Relaxed structures: NiAuCuIn

Superlattices of NiAuCuIn and CoAuCuIn were built with (001) interfaces. Each has n planes of Ni and then n of Co, and n was varied. Each stands free: its atoms and lattice relaxed, so the two kinds of layer share one in-plane lattice. The two pure crystals are given unstrained, in the same structure.

NiAuCuIn (P42/mmc), unstable to distortion according to a learned potential, relaxed in PBEsol:
{"group": "P4_2/mmc", "cell": {"a": 4.226, "c": 6.516}, "sites": [["Au", "2c", 0, 0.5, 0], ["Cu", "2f", 0.5, 0.5, 0.25], ["In", "2d", 0, 0.5, 0.5], ["Ni", "2e", 0, 0, 0.25]]}

CoNiAu2Cu2In2 (P-4m2), 1 + 1 superlattice, spin-polarized, not the ground state, unstable to distortion according to a learned potential, relaxed in PBEsol:
{"group": "P-4m2", "cell": {"a": 4.082, "c": 6.973}, "sites": [["Au", "2g", 0, 0.5, 0.2501], ["Co", "1a", 0, 0, 0], ["Cu", "1b", 0.5, 0.5, 0], ["Cu", "1c", 0.5, 0.5, 0.5], ["In", "2g", 0, 0.5, 0.7504], ["Ni", "1d", 0, 0, 0.5]]}

CoNiAu2Cu2In2 (Pmmm), 2 + 2 superlattice, spin-polarized, not the ground state, relaxed in PBEsol:
{"group": "Pmmm", "cell": {"a": 4.097, "b": 4.099, "c": 13.85}, "sites": [["Au", "1e", 0, 0.5, 0], ["Au", "1g", 0, 0.5, 0.5], ["Au", "2s", 0.5, 0, 0.2499], ["Co", "2q", 0, 0, 0.1251], ["Cu", "2t", 0.5, 0.5, 0.125], ["Cu", "2t", 0.5, 0.5, 0.375], ["In", "1b", 0.5, 0, 0], ["In", "1d", 0.5, 0, 0.5], ["In", "2r", 0, 0.5, 0.2497], ["Ni", "2q", 0, 0, 0.3749]]}

CoAuCuIn (P42/mmc), not the ground state, relaxed in PBEsol (doubtful):
{"group": "P4_2/mmc", "cell": {"a": 4.008, "c": 7.209}, "sites": [["Au", "2c", 0, 0.5, 0], ["Co", "2e", 0, 0, 0.25], ["Cu", "2f", 0.5, 0.5, 0.25], ["In", "2d", 0, 0.5, 0.5]]}
